Relaxed structures: Cu2CdSnS2Se2

The Cu and Cd atoms of Cu2CdSnS2Se2 were arranged in different patterns on the sites that they share. All patterns used one cell of 16 atoms with 6 of these sites, and the atoms and the lattice relaxed.

Cu2CdSnS2Se2 (P1), relaxed in r2SCAN (VASP):
16
Lattice="-6.254 -2.8552 0.0001 -3.6757 2.8548 -5.112 2.5791 -5.7128 -5.1148" pbc="T T T"
Cu -4.941 -2.857 -8.796
S -0.397 -4.318 -8.208
Sn -2.386 -5.656 -7.67
S -4.376 -4.318 -7.134
Cu -6.086 -5.718 -6.543
Se -1.59 -7.085 -5.699
Se -1.59 -1.374 -5.697
Cd -3.675 -2.905 -5.115
Cd -3.675 2.806 -5.113
Se 0.496 -4.23 -4.529
Se -5.759 -1.374 -4.528
Cu -1.266 0 -3.682
S -2.976 -4.316 -3.094
Sn -4.965 -5.655 -2.557
S -0.701 -1.461 -2.02
Cu -2.41 -2.861 -1.43

Cu2CdSnS2Se2 (P1), relaxed in PBEsol (VASP):
16
Lattice="-6.2195 -2.8312 -0.0035 -3.6587 2.8314 -5.078 2.5621 -5.6653 -5.0768" pbc="T T T"
Cu -4.92 -2.842 -8.742
S -0.375 -4.27 -8.155
Sn -2.377 -5.602 -7.617
S -4.379 -4.269 -7.079
Cu -6.054 -5.673 -6.496
Se -1.568 -7.039 -5.644
Se -1.569 -1.375 -5.643
Cd -3.658 -2.875 -5.079
Cd -3.659 2.789 -5.078
Se 0.472 -4.207 -4.513
Se -5.748 -1.374 -4.515
Cu -1.262 -0.01 -3.663
S -2.936 -4.269 -3.08
Sn -4.939 -5.601 -2.542
S -0.721 -1.436 -1.999
Cu -2.396 -2.84 -1.417

Cu2CdSnS2Se2 (P1), P1 order with 67% unlike pairs, relaxed in r2SCAN (VASP):
16
Lattice="-6.3651 -2.8453 -0.0734 -3.7862 2.8121 -5.1133 2.5499 -5.6601 -5.0576" pbc="T T T"
Cu -5.124 -2.827 -8.803
Sn -2.517 -5.607 -7.671
S -4.367 -4.09 -7.065
Cd -6.303 -5.653 -6.513
Se -1.993 -7.028 -5.589
Se -1.978 -1.369 -5.581
Cu -3.786 -2.975 -5.143
Cu -3.771 2.684 -5.135
Se -5.716 -1.598 -4.478
Se 0.635 -4.412 -4.413
Cu -1.323 0.02 -3.681
S -3.14 -4.284 -3.374
S -3.126 1.375 -3.365
Sn -5.082 -5.605 -2.623
S -0.566 -1.244 -1.943
Cd -2.502 -2.806 -1.391

Cu2CdSnS2Se2 (P1), P1 order with 67% unlike pairs, relaxed in PBEsol (VASP):
16
Lattice="-6.3165 -2.8217 -0.0709 -3.7579 2.7938 -5.0781 2.5354 -5.6208 -5.0248" pbc="T T T"
Cu -5.084 -2.8 -8.743
Sn -2.491 -5.565 -7.621
S -4.346 -4.042 -7.012
Cd -6.253 -5.61 -6.462
Se -1.975 -6.986 -5.527
Se -1.963 -1.368 -5.518
Cu -3.753 -2.953 -5.115
Cu -3.741 2.665 -5.106
Se -5.673 -1.611 -4.46
Se 0.632 -4.407 -4.398
Cu -1.314 0.024 -3.656
S -3.094 -4.234 -3.363
S -3.083 1.384 -3.354
Sn -5.038 -5.562 -2.605
S -0.577 -1.218 -1.926
Cd -2.484 -2.785 -1.375

Cu2CdSnS2Se2 (P1), P1 order with 50% unlike pairs, relaxed in PBEsol (VASP):
16
Lattice="-6.3159 -2.8139 -0.0646 -3.7648 2.8132 -5.0835 2.5387 -5.6013 -4.9964" pbc="T T T"
Cd -5.005 -2.754 -8.752
S -0.472 -4.108 -8.206
Sn -2.459 -5.465 -7.629
Sn -2.514 0.024 -7.52
S -4.446 -4.225 -6.807
Cu -6.27 -5.57 -6.531
Se -2.066 -7.077 -5.64
Se -1.786 -1.475 -5.547
Cu -3.732 -2.842 -5.155
Cu -3.832 2.582 -5.005
Se 0.741 -4.153 -4.575
Se -5.68 -1.584 -4.443
Cu -1.364 0.017 -3.691
S -3.258 -4.103 -3.298
S -0.582 -1.2 -1.911
Cd -2.439 -2.763 -1.315
